Relaxed structures: LiAg2Cd

The outermost plane of Cd on both faces of a (110) film of LiAg2Cd was replaced by Zn, In or Pb. The film has 16 atoms in its cell. They relaxed, at the in-plane lattice that an earlier step gave it.

A (110) film of LiAg2Cd, about 9 Å thick, relaxed in PBEsol (Quantum ESPRESSO):
16
Lattice="6.4258 0 0 0 4.5337 0 0 0 19.8126" pbc="T T F"
Li 3.213 0 6.062
Cd 0 0 6.25
Ag 1.718 2.267 6.717
Ag 4.708 2.267 6.717
Ag 1.779 0 8.517
Ag 4.647 0 8.517
Li 3.213 2.267 8.95
Cd 0 2.267 8.995
Cd 0 0 10.817
Li 3.213 0 10.863
Ag 1.779 2.267 11.296
Ag 4.647 2.267 11.296
Ag 1.718 0 13.095
Ag 4.708 0 13.095
Cd 0 2.267 13.563
Li 3.213 2.267 13.751

A (110) film of LiAg2Cd, about 9 Å thick, with Zn for the outermost Cd, relaxed in PBEsol (Quantum ESPRESSO):
16
Lattice="6.4258 0 0 0 4.5337 0 0 0 20.6887" pbc="T T F"
Li 3.213 0 6.556
Zn 0 0 6.92
Ag 1.533 2.267 7.132
Ag 4.893 2.267 7.132
Ag 1.783 0 8.927
Ag 4.643 0 8.927
Li 3.213 2.267 9.323
Cd 0 2.267 9.486
Cd 0 0 11.203
Li 3.213 0 11.365
Ag 1.783 2.267 11.762
Ag 4.643 2.267 11.762
Ag 1.533 0 13.556
Ag 4.893 0 13.556
Zn 0 2.267 13.768
Li 3.213 2.267 14.133

A (110) film of LiAg2Cd, about 9 Å thick, with Pb for the outermost Cd, relaxed in PBEsol (Quantum ESPRESSO):
16
Lattice="6.4258 0 0 0 4.5337 0 0 0 20.6887" pbc="T T F"
Pb 0 0 6.409
Li 3.213 0 6.521
Ag 1.764 2.267 7.164
Ag 4.662 2.267 7.164
Ag 1.742 0 8.956
Ag 4.684 0 8.956
Cd 0 2.267 9.395
Li 3.213 2.267 9.416
Cd 0 0 11.294
Li 3.213 0 11.272
Ag 1.742 2.267 11.733
Ag 4.684 2.267 11.733
Ag 1.764 0 13.525
Ag 4.662 0 13.525
Li 3.213 2.267 14.168
Pb 0 2.267 14.28
